Tetragonal Sn3PbSe3S from first principles

This crystal was modelled from PbSe (Fm-3m) by replacing 75% of the Pb by Sn in an ordered pattern, then replacing 25% of the Se by S in an ordered pattern.

Method
Structure relaxed by r2SCAN in our DFT code. Relaxed separately: PBEsol (our DFT code) and the machine-learned potential PET-OMat-S.

Computing times, on virtual CPUs of a shared Intel Xeon (Granite Rapids) server
Method | k-points | One run
r2SCAN (our DFT code) | 4×4×4 | 47 s on 1 CPU
r2SCAN (VASP) | 4×4×4 | not given
PBEsol (our DFT code) | 4×4×4 | 37 s on 1 CPU
r2SCAN+SOC (VASP) | 4×4×4 | not given
PET-OMat-S | n/a | under 1 s on 1 CPU
One run is the wall time to compute the 8-atom cell from scratch, at fixed geometry with those k-points, plus any analysis of its bands, orbitals and charges, which differs between methods.

A machine-learned potential finds that this structure, once disturbed, distorts and gains at least 10 meV per atom. The formation energy's elemental references include the S8 molecule.

Structure
{"space_group": "P4/mmm (No. 123)", "abc_angstrom": [6.013, 6.013, 6.001], "angles": [90, 90, 90], "sites": [["S", "1d", 0.5, 0.5, 0.5], ["Se", "1b", 0, 0, 0.5], ["Se", "2f", 0, 0.5, 0], ["Sn", "1a", 0, 0, 0], ["Pb", "1c", 0.5, 0.5, 0], ["Sn", "2e", 0, 0.5, 0.5]]}

Properties
Property | Method and value
Formation energy (eV/atom) | r2SCAN gives −0.458, PBEsol gives −0.457, PET-OMat-S gives −0.455
Volume per atom (Å³) | r2SCAN gives 27.12, PBEsol gives 26.16, PET-OMat-S gives 27.72
Bulk modulus (GPa) | r2SCAN gives 55, PBEsol gives 58, PET-OMat-S gives 46
Shear modulus (GPa) | r2SCAN gives 31, PBEsol gives 31, PET-OMat-S gives 23

It has no band gap in r2SCAN. Local-orbital vdW-DF2 in the program SIESTA disagrees on the volume per atom, giving 31.70 Å³.

Stability
The polar vibrations of monochalcogenides of Ge, Sn or Pb are sensitive to the pseudopotential, the basis and, with a narrow gap or none, the k-mesh. Under one functional, two programs can differ on them by tens of cm⁻¹, and even on whether the cell is stable, so a difference between methods needn't come from the functional. At 0 K, PBEsol finds it unstable, with imaginary vibration at the zone centre (down to 88i cm⁻¹).